Computed properties of CuInBr2I2 (P2/m)

The starting structure is that of PbI2 (P-3m1), with Pb replaced by equal parts of Cu and In and half of the I replaced by Br in one ordered arrangement.

How was it computed?
The geometry is from PBE+D3(BJ) (GPAW, 550 eV cutoff) under symmetry constraints. Values from the machine-learned potential MACE-MPA-0+D3(BJ) follow a separate relaxation.

Computing times, on virtual CPUs of a shared server
Method | k-points | One run
PBE+D3(BJ) (GPAW) | 4×6×4 | 2 min on 2 CPUs
MACE-MPA-0+D3(BJ) | n/a | under 1 s on 1 CPU
One run is the wall time to compute the 6-atom cell from scratch, at fixed geometry with those k-points, plus any analysis of its bands, orbitals and charges, which differs between methods.

A machine-learned potential finds that this structure, once disturbed, distorts and gains at least 34 meV per atom. Spin-orbit coupling is left out of the properties listed below, though the crystal holds I. The formation energy's elemental references include the Br2 molecule and the I2 molecule.

Where are the atoms?
The crystal is monoclinic, P2/m (No. 10), with a = 6.429 Å, b = 4.109 Å, c = 6.774 Å, β = 92.4°. Its sites are Cu 1a (0, 0, 0); Br 2n (0.227, 1/2, 0.180); In 1f (0, 1/2, 1/2); I 2m (0.268, 0, 0.697). In has 2 Br at 2.66 and 4 I at 2.96 Å; Cu has 4 Br at 2.77 and 2 I at 2.73 Å.

What does the calculation predict?
Method | Band gap (eV) | Formation energy (eV/atom) | Volume per atom (Å³) | Bulk modulus (GPa)
PBE+D3(BJ) | 0.07 | −0.692 | 29.79 | n/a
MACE-MPA-0+D3(BJ) | n/a | −0.739 | 29.55 | 17

What is known of its stability?
At 0 K, MACE-MPA-0+D3(BJ) finds it unstable, with imaginary vibration at the zone centre (down to 47i cm⁻¹).